Crystal record: Hf4AlGa (P4/nbm)

Hf4AlGa was derived from Hf2Ga (I4/mcm) by replacing 50% of the Ga by Al in an ordered pattern, then rearranging the Al and Ga atoms into a pattern of space group P4/nbm.

We optimised the atoms and lattice with plane-wave PBE in GPAW, keeping the symmetry. For comparison we relaxed it with the machine-learned potential PET-MAD-S 1.6.

Computing times, on virtual CPUs of a shared server
Method | k-points | One run
PBE (GPAW) | 6×5×5 | 2.7 min on 2 CPUs
PET-MAD-S 1.6 | n/a | under 1 s on 1 CPU
One run is the wall time to compute the 12-atom cell from scratch, at fixed geometry with those k-points, plus any analysis of its bands, orbitals and charges, which differs between methods.

The density of states is a broadened average over interpolated bands, and can be 20% or more from the value at the Fermi level itself.

The crystal is tetragonal (P4/nbm). Its primitive cell in POSCAR format:
Hf4AlGa
1.0
0 0 5.2802
-6.7811 0 0
0 -6.7811 0
Al Ga Hf
2 2 8
Direct
0.75 0 0
0.75 0.5 0.5
0.25 0.5 0.5
0.25 0 0
0.9993 0.3473 0.8473
0.5007 0.8473 0.3473
0.5007 0.6527 0.8473
0.9993 0.1527 0.3473
0.9993 0.8473 0.6527
0.5007 0.3473 0.1527
0.5007 0.1527 0.6527
0.9993 0.6527 0.1527

At 0 K, PET-MAD-S 1.6 finds no imaginary vibration in a supercell of 24 atoms.

Method | Formation energy (eV/atom) | Volume per atom (Å³) | Bulk modulus (GPa) | Density of states within 0.4 eV of E_F (states/eV per atom)
PBE | −0.330 | 20.23 | n/a | 0.97
PET-MAD-S 1.6 | −0.397 | 19.88 | 92 | n/a

It has no band gap in PBE, and the states at the Fermi level are mainly Hf d.